Relaxed structures: Pt3Sn4

The amount of Pb in Pt3Sn4 was varied, by putting it in place of one Sn atom (7-fold site) in cells of 28 and 7 atoms. In each cell the atoms and the lattice relaxed.

Pt3Sn4 (R-3m), relaxed in BEEF-vdW (VASP):
{"group": "R-3m", "cell": {"a": 4.38, "c": 28.432}, "sites": [["Pt", "3a", 0, 0, 0], ["Pt", "6c", 0, 0, 0.0985], ["Sn", "6c", 0, 0, 0.1999], ["Sn", "6c", 0, 0, 0.3795]]}

Pt3Sn4 (R-3m), relaxed in HSE06 (our DFT code):
{"group": "R-3m", "cell": {"a": 4.285, "c": 27.839}, "sites": [["Pt", "3a", 0, 0, 0], ["Pt", "6c", 0, 0, 0.0985], ["Sn", "6c", 0, 0, 0.1998], ["Sn", "6c", 0, 0, 0.3796]]}

Pb substituting for Sn (7-fold site) in Pt3Sn4 (R-3m), 6.25% Pb, relaxed in r2SCAN (our DFT code):
{"group": "R3m", "cell": {"a": 8.611, "c": 28.035}, "sites": [["Pb", "3a", 0, 0, 0.2022], ["Pt", "3a", 0, 0, 0.0966], ["Pt", "3a", 0, 0, 0.9006], ["Pt", "3a", 0, 0, 0.9993], ["Pt", "9b", 0.0001, 0.5, 0.0983], ["Pt", "9b", 0.0019, 0.5009, 0.0001], ["Pt", "9b", 0.1732, 0.3463, 0.2359], ["Sn", "3a", 0, 0, 0.38], ["Sn", "3a", 0, 0, 0.6221], ["Sn", "3a", 0, 0, 0.7995], ["Sn", "9b", 0.0003, 0.5001, 0.3794], ["Sn", "9b", 0.0008, 0.5004, 0.7998], ["Sn", "9b", 0.0029, 0.5014, 0.6209], ["Sn", "9b", 0.1669, 0.3338, 0.5323]]}

Pb substituting for Sn (7-fold site) in Pt3Sn4 (R-3m), 6.25% Pb, relaxed in PBEsol (our DFT code):
{"group": "R3m", "cell": {"a": 8.581, "c": 27.875}, "sites": [["Pb", "3a", 0, 0, 0.298], ["Pt", "3a", 0, 0, 0.4035], ["Pt", "3a", 0, 0, 0.5007], ["Pt", "3a", 0, 0, 0.5991], ["Pt", "9b", 0.0122, 0.5061, 0.5972], ["Pt", "9b", 0.1667, 0.3335, 0.7353], ["Pt", "9b", 0.1676, 0.3352, 0.8332], ["Sn", "3a", 0, 0, 0.1201], ["Sn", "3a", 0, 0, 0.7006], ["Sn", "3a", 0, 0, 0.8779], ["Sn", "9b", 0.0005, 0.5003, 0.3009], ["Sn", "9b", 0.1667, 0.3335, 0.454], ["Sn", "9b", 0.167, 0.3341, 0.0336], ["Sn", "9b", 0.1678, 0.3356, 0.2126]]}

Pb substituting for Sn (7-fold site) in Pt3Sn4 (R-3m), 6.25% Pb, relaxed in BEEF-vdW (VASP):
{"group": "R3m", "cell": {"a": 8.777, "c": 28.559}, "sites": [["Pb", "3a", 0, 0, 0.2021], ["Pt", "3a", 0, 0, 0.0965], ["Pt", "3a", 0, 0, 0.9005], ["Pt", "3a", 0, 0, 0.9992], ["Pt", "9b", 0.0006, 0.5003, 0.0983], ["Pt", "9b", 0.002, 0.501, 0.0002], ["Pt", "9b", 0.1739, 0.3478, 0.236], ["Sn", "3a", 0, 0, 0.38], ["Sn", "3a", 0, 0, 0.6226], ["Sn", "3a", 0, 0, 0.7993], ["Sn", "9b", 0.0006, 0.5003, 0.7998], ["Sn", "9b", 0.0027, 0.5013, 0.6207], ["Sn", "9b", 0.1667, 0.3333, 0.7127], ["Sn", "9b", 0.167, 0.334, 0.5322]]}

Pb substituting for Sn (7-fold site) in Pt3Sn4 (R-3m), 6.25% Pb, relaxed in HSE06 (our DFT code):
{"group": "R3m", "cell": {"a": 8.585, "c": 27.957}, "sites": [["Pb", "3a", 0, 0, 0.2979], ["Pt", "3a", 0, 0, 0.4033], ["Pt", "3a", 0, 0, 0.5006], ["Pt", "3a", 0, 0, 0.5993], ["Pt", "9b", 0.0002, 0.5001, 0.4017], ["Pt", "9b", 0.0125, 0.5062, 0.5975], ["Pt", "9b", 0.1677, 0.3354, 0.8332], ["Sn", "3a", 0, 0, 0.1198], ["Sn", "3a", 0, 0, 0.7004], ["Sn", "3a", 0, 0, 0.8781], ["Sn", "9b", 0.0006, 0.5003, 0.3011], ["Sn", "9b", 0.1668, 0.3337, 0.4539], ["Sn", "9b", 0.167, 0.334, 0.0335], ["Sn", "9b", 0.1681, 0.3362, 0.2126]]}

Pb substituting for Sn (7-fold site) in Pt3Sn4 (R-3m), 25% Pb, relaxed in r2SCAN (our DFT code):
7
Lattice="-4.3163 0 0 2.1581 -3.738 0 0 -2.492 9.514" pbc="T T T"
Pt -2.158 -3.738 0.007
Sn -2.158 -1.246 1.308
Pt -2.158 -3.738 2.741
Sn 0 -2.492 3.742
Pb -2.158 -3.738 5.685
Pt 0 -2.492 6.799
Sn 0 -4.984 8.26

Pb substituting for Sn (7-fold site) in Pt3Sn4 (R-3m), 25% Pb, relaxed in PBEsol (our DFT code):
7
Lattice="-4.3018 0 0 2.1509 -3.7255 0 0 -2.4836 9.4397" pbc="T T T"
Pt -2.151 -3.725 0.008
Sn -2.151 -1.242 1.297
Pt -2.151 -3.725 2.72
Sn 0 -2.484 3.72
Pb -2.151 -3.725 5.642
Pt 0 -2.484 6.745
Sn 0 -4.967 8.187

Pb substituting for Sn (7-fold site) in Pt3Sn4 (R-3m), 25% Pb, relaxed in BEEF-vdW (VASP):
7
Lattice="-4.3971 0 0 2.1986 -3.808 0 0 -2.5387 9.7331" pbc="T T T"
Pt -2.199 -3.808 0.012
Sn -2.199 -1.269 1.337
Pt -2.199 -3.808 2.791
Sn 0 -2.539 3.819
Pb -2.199 -3.808 5.809
Pt 0 -2.539 6.979
Sn 0 -5.077 8.452

Pb substituting for Sn (7-fold site) in Pt3Sn4 (R-3m), 25% Pb, relaxed in HSE06 (our DFT code):
7
Lattice="-4.3045 0 0 2.1522 -3.7278 0 0 -2.4852 9.4751" pbc="T T T"
Pt -2.152 -3.728 0.006
Sn -2.152 -1.243 1.307
Pt -2.152 -3.728 2.732
Sn 0 -2.485 3.733
Pb -2.152 -3.728 5.66
Pt 0 -2.485 6.763
Sn 0 -4.97 8.224
